HfTaNbN3 (Cm)

The starting structure is that of NbN (P6_3/mmc), with 1/3 of the Nb replaced by Hf and 1/3 of the Nb replaced by Ta in one ordered arrangement.

VASP relaxed the cell in PBE, with PBE PAW potentials (N, Nb_sv, Hf_pv, Ta_pv), a 520 eV cutoff, Gaussian smearing of 0.1 eV. A copy was also relaxed with the machine-learned potential MACE-MPA-0.

Computing times, on virtual CPUs of a shared server
Method | k-points | One run
PBE (VASP) | 11×11×5 | not given
r2SCAN (Quantum ESPRESSO) | 11×11×5 | 40 min on 16 CPUs
MACE-MPA-0 | n/a | under 1 s on 1 CPU
One run is the wall time to compute the 12-atom cell from scratch, at fixed geometry with those k-points, plus any analysis of its bands, orbitals and charges, which differs between methods.

The density of states is a broadened average over interpolated bands, and can be 20% or more from the value at the Fermi level itself. The k-mesh alone can make changes of about 3% in the density of states, so its trend here is hardly resolved.

data_HfTaNbN3
_symmetry_space_group_name_H-M 'Cm'
_symmetry_Int_Tables_number 8
_cell_length_a 12.271
_cell_length_b 3.029
_cell_length_c 7.644
_cell_angle_alpha 90
_cell_angle_beta 111.29
_cell_angle_gamma 90
loop_
_atom_site_label
_atom_site_fract_x
_atom_site_fract_y
_atom_site_fract_z
N1 0.8311 0 0.1615
N2 0.9984 0 0.9992
N3 0.5012 0 0.5016
N4 0.6705 0 0.3369
N5 0.1689 0 0.8359
N6 0.3302 0 0.6653
Nb1 0.3046 0 0.3558
Nb2 0.6396 0 0.0325
Hf1 0.0282 0 0.3058
Hf2 0.9726 0 0.6949
Ta1 0.6956 0 0.6428
Ta2 0.3592 0 0.9679

Property | Method and value
Formation energy (eV/atom) | PBE gives −1.298, MACE-MPA-0 gives −1.323
Volume per atom (Å³) | PBE gives 11.03, MACE-MPA-0 gives 11.05
Bulk modulus (GPa) | MACE-MPA-0 gives 321
Density of states within 0.4 eV of E_F (states/eV per atom) | PBE gives 0.32

It has no band gap in PBE, and the states at the Fermi level are mainly Nb d, Ta d and Hf d.

At 0 K, MACE-MPA-0 finds no imaginary vibration in a supercell of 24 atoms.